LiAg2In3O6 (C2/m)

This crystal was built from AgGaO2 (R-3m) by replacing 33.3% of the Ag by Li in an ordered pattern, then replacing Ga by In.

Our DFT code relaxed the cell in r2SCAN, with our DFT code's soft PAW datasets, plane waves to 500 eV, Gaussian smearing of 0.02 eV. That geometry also served for the hybrid HSE06 (our DFT code). A copy was also relaxed with PBEsol (our DFT code).

Computing times, on virtual CPUs of a shared AMD EPYC server
Method | k-points | One run
r2SCAN (our DFT code) | 6×6×5 | 1.7 min on 1 CPU
PBEsol (our DFT code) | 6×6×5 | 70 s on 1 CPU
mTASK (VASP) | 6×6×5 | not given
HSE06 (our DFT code) | 4×4×3 | 60 s on 2 CPUs
DSH (our DFT code) | 4×4×3 | 81 s on 2 CPUs
One run is the wall time to compute the 12-atom cell from scratch, at fixed geometry with those k-points, plus any analysis of its bands, orbitals and charges, which differs between methods. One run of DSH (our DFT code) leaves out the run for its permittivity.

Property | r2SCAN | HSE06 | PBEsol
Band gap (eV) | 1.18 | 2.01 | 0.76
Formation energy (eV/atom) | −1.424 | n/a | −1.264
Volume per atom (Å³) | 14.44 | n/a | 14.38
Bulk modulus (GPa) | n/a | n/a | 114
Harmonic-mean electron mass (m_e) | 0.396 | n/a | 0.405
Harmonic-mean hole mass (m_e) | 1.53 | n/a | 1.48

In r2SCAN the gap is nearly direct; the valence edge is mainly Ag d and O p. The hybrid DSH in our DFT code disagrees on the band gap, giving 2.89 eV.

At 0 K, r2SCAN finds no imaginary vibration at the zone centre.

The crystal is monoclinic (C2/m). Its primitive cell in extended XYZ format, in Å:
12
Lattice="-0.0005 -5.7051 -0.0032 -4.9401 2.8522 0.0063 1.6533 -0.9545 -6.1504" pbc="T T T"
O -3.287 1.898 -4.226
O -1.652 -0.956 -4.113
O 0.002 -3.796 -4.116
O -3.289 -0.011 -2.031
O -1.635 -2.851 -2.035
O 0 0 -1.918
In -1.643 0.949 -3.072
In 0.028 -1.861 -3.075
In -3.315 -1.947 -3.072
Li 0 0 0
Ag -3.296 -0.005 0.003
Ag -1.644 -2.848 0

In has 6 O at 2.17 to 2.22 Å.